Relaxed structures: Al2PAs

Biaxial strain was applied to Al2PAs in the (11-20) plane. Positive strain is tensile. Indices refer to the conventional cell of the ordered crystal (R3m). On the cubic axes of the simpler crystal in which P and As aren't told apart, (11-20) is of the type {110}. The atoms and the rest of the lattice relaxed, so that the only stress is the imposed one.

Al2PAs (R3m), +0.75% biaxial strain in the (11-20) plane, relaxed in PBEsol (VASP):
{"group": "Cm", "cell": {"a": 6.878, "b": 3.923, "c": 6.88, "beta": 109.46}, "sites": [["Al", "2a", 0.0029, 0.5, 0.5071], ["Al", "2a", 0.4979, 0.5, 0.9919], ["As", "2a", 0.3748, 0, 0.1264], ["P", "2a", 0.3744, 0.5, 0.6246]]}

Al2PAs (R3m), +0.75% biaxial strain in the (11-20) plane, relaxed in PBE (CP2K):
{"group": "Cm", "cell": {"a": 6.935, "b": 3.958, "c": 6.939, "beta": 109.46}, "sites": [["Al", "2a", 0.0029, 0.5, 0.5072], ["Al", "2a", 0.4978, 0.5, 0.9918], ["As", "2a", 0.3748, 0, 0.1261], ["P", "2a", 0.3745, 0.5, 0.6249]]}

Al2PAs (R3m), +1.5% biaxial strain in the (11-20) plane, relaxed in PBEsol (VASP):
{"group": "Cm", "cell": {"a": 6.929, "b": 3.906, "c": 6.931, "beta": 109.46}, "sites": [["Al", "2a", 0.0016, 0, 0.0085], ["Al", "2a", 0.4967, 0, 0.4934], ["As", "2a", 0.1257, 0.5, 0.8733], ["P", "2a", 0.1259, 0, 0.3749]]}

Al2PAs (R3m), +1.5% biaxial strain in the (11-20) plane, relaxed in PBE (CP2K):
{"group": "Cm", "cell": {"a": 6.987, "b": 3.943, "c": 6.99, "beta": 109.46}, "sites": [["Al", "2a", 0.0018, 0, 0.0085], ["Al", "2a", 0.4968, 0, 0.4932], ["As", "2a", 0.1257, 0.5, 0.8737], ["P", "2a", 0.1257, 0, 0.3747]]}

Al2PAs (R3m), +2.25% biaxial strain in the (11-20) plane, relaxed in PBEsol (VASP):
{"group": "Cm", "cell": {"a": 6.98, "b": 3.89, "c": 6.983, "beta": 109.46}, "sites": [["Al", "2a", 0.0036, 0.5, 0.5062], ["Al", "2a", 0.4988, 0.5, 0.9912], ["As", "2a", 0.3738, 0, 0.127], ["P", "2a", 0.3738, 0.5, 0.6256]]}

Al2PAs (R3m), +2.25% biaxial strain in the (11-20) plane, relaxed in PBE (CP2K):
{"group": "Cm", "cell": {"a": 7.038, "b": 3.928, "c": 7.042, "beta": 109.46}, "sites": [["Al", "2a", 0.0015, 0, 0.0088], ["Al", "2a", 0.4966, 0, 0.4935], ["As", "2a", 0.1261, 0.5, 0.8735], ["P", "2a", 0.1258, 0, 0.3743]]}

Al2PAs (R3m), +2.25% biaxial strain in the (11-20) plane, other dimensions held, relaxed in PBEsol (VASP):
{"group": "Cm", "cell": {"a": 6.98, "b": 3.941, "c": 6.983, "beta": 109.46}, "sites": [["Al", "2a", 0.0031, 0.5, 0.5067], ["Al", "2a", 0.4983, 0.5, 0.9917], ["As", "2a", 0.3744, 0, 0.1264], ["P", "2a", 0.3743, 0.5, 0.6252]]}

Al2PAs (R3m), +2.25% biaxial strain in the (11-20) plane, other dimensions held, relaxed in PBE (CP2K):
{"group": "Cm", "cell": {"a": 7.038, "b": 3.974, "c": 7.042, "beta": 109.46}, "sites": [["Al", "2a", 0.003, 0.5, 0.5068], ["Al", "2a", 0.4981, 0.5, 0.9916], ["As", "2a", 0.3743, 0, 0.1261], ["P", "2a", 0.3745, 0.5, 0.6255]]}
